Tetragonal La2Rh2AlSi from first principles

La2Rh2AlSi was derived from La2Co2GeSi (P4mm) by replacing Ge by Al, then replacing Co by Rh.

Method
We optimised the atoms and lattice with plane-wave r2SCAN in our DFT code, keeping the symmetry. For comparison we relaxed it with the hybrid HSE06 (our DFT code), PBEsol (our DFT code) and the machine-learned potential PET-OMat-S.

Computing times, on virtual CPUs of a shared AMD EPYC server
Method | k-points | One run
r2SCAN (our DFT code) | 10×10×6 | 94 s on 1 CPU
r2SCAN (VASP) | 10×10×6 | not given
PBEsol (our DFT code) | 10×10×6 | 47 s on 1 CPU
r2SCAN (our DFT code, second run) | 10×10×6 | 48 s on 1 CPU
TM (VASP) | 10×10×6 | not given
HISS (our DFT code) | 8×8×5 | 63 s on 4 CPUs
HSE06 (our DFT code) | 8×8×5 | 57 s on 4 CPUs
PET-OMat-S | n/a | under 1 s on 1 CPU
PBEsol+DMFT (w2dynamics) | 8×8×6 | not given
One run is the wall time to compute the 6-atom cell from scratch, at fixed geometry with those k-points, plus any analysis of its bands, orbitals and charges, which differs between methods. DMFT's k-points and times are for primitive cells, which can have fewer atoms, and one run covers its bands and all the iterations of its loop.

HSE06 tends to make a metal's bands too wide and its moments too large, so a GGA is often nearer to measurement. The density of states is a broadened average over interpolated bands, and can be 20% or more from the value at the Fermi level itself.

Properties
Property | r2SCAN | HSE06 | PBEsol | PET-OMat-S
Formation energy (eV/atom) | −0.917 | −1.046 | −0.856 | −0.849
Volume per atom (Å³) | 22.11 | 22.04 | 21.26 | 22.13
Bulk modulus (GPa) | n/a | 66 | 74 | 61
Density of states at E_F (states/eV per atom) | 0.45 | 0.37 | 0.46 | n/a
Shear modulus (GPa) | n/a | 43 | 39 | 27
Debye temperature from elasticity (K) | n/a | 298 | 281 | 238
Highest phonon at Γ (cm⁻¹) | 323 | 331 | 333 | 310

It has no band gap in r2SCAN. It has none in HISS or HSE06 either. Dynamical mean-field theory (PBEsol+DMFT in w2dynamics; U = 4.5 eV and J = 0.67 eV on Rh d; no 4f states) describes the paramagnet at 600 K. Such results depend on U and J. The paramagnet is a Fermi liquid. It has a mass enhancement of 1.0 and no large unscreened d moment.

Stability
At 0 K, r2SCAN finds no imaginary vibration at the zone centre.

Structure
Tetragonal, P4mm (No. 99), with a = 4.217 Å, c = 7.459 Å
Si 1b (1/2, 1/2, 0.857)
Rh 2c (0, 1/2, 0.697)
Al 1a (0, 0, 0.515)
La 1a (0, 0, 0.003), 1b (1/2, 1/2, 0.367)